Relaxed structures: TiSi2

In TiSi2, a fraction x of the Ti atoms was replaced by Ta. Every composition used one cell of 12 atoms with 4 of these sites, and the atoms and the lattice relaxed.

TiSi2 (Fddd), relaxed in optB88-vdW (VASP):
{"group": "Fddd", "origin": 2, "cell": {"a": 4.835, "b": 8.329, "c": 8.562}, "sites": [["Si", "16f", 0.125, 0.289, 0.125], ["Ti", "8b", 0.125, 0.125, 0.625]]}

TaTi3Si8 (C222), relaxed in SCAN+rVV10 (VASP):
{"group": "C222", "cell": {"a": 8.25, "b": 8.508, "c": 4.788}, "sites": [["Si", "4e", 0.164, 0, 0], ["Si", "4f", 0.1617, 0.5, 0.5], ["Si", "8l", 0.0896, 0.2512, 0.7544], ["Ta", "2d", 0, 0, 0.5], ["Ti", "2b", 0, 0.5, 0], ["Ti", "4k", 0.25, 0.25, 0.2543]]}

TaTiSi4 (F222), relaxed in optB88-vdW (VASP):
{"group": "F222", "cell": {"a": 4.838, "b": 8.403, "c": 8.627}, "sites": [["Si", "8f", 0, 0.1605, 0], ["Si", "8i", 0.25, 0.0967, 0.25], ["Ta", "4b", 0, 0, 0.5], ["Ti", "4d", 0.25, 0.25, 0.75]]}

TaTiSi4 (F222), relaxed in SCAN+rVV10 (VASP):
{"group": "F222", "cell": {"a": 4.782, "b": 8.278, "c": 8.54}, "sites": [["Si", "8f", 0, 0.1608, 0], ["Si", "8i", 0.25, 0.0954, 0.25], ["Ta", "4b", 0, 0, 0.5], ["Ti", "4d", 0.25, 0.25, 0.75]]}

Ta3TiSi8 (C222), relaxed in SCAN+rVV10 (VASP):
{"group": "C222", "cell": {"a": 8.324, "b": 8.586, "c": 4.757}, "sites": [["Si", "4e", 0.1511, 0, 0], ["Si", "4f", 0.1558, 0.5, 0.5], ["Si", "8l", 0.093, 0.2485, 0.2534], ["Ta", "2b", 0, 0.5, 0], ["Ta", "4k", 0.25, 0.25, 0.7519], ["Ti", "2d", 0, 0, 0.5]]}

TaSi2 (Fddd), relaxed in SCAN+rVV10 (VASP):
{"group": "Fddd", "origin": 2, "cell": {"a": 4.745, "b": 8.456, "c": 8.578}, "sites": [["Si", "16f", 0.125, 0.2758, 0.125], ["Ta", "8b", 0.125, 0.125, 0.625]]}
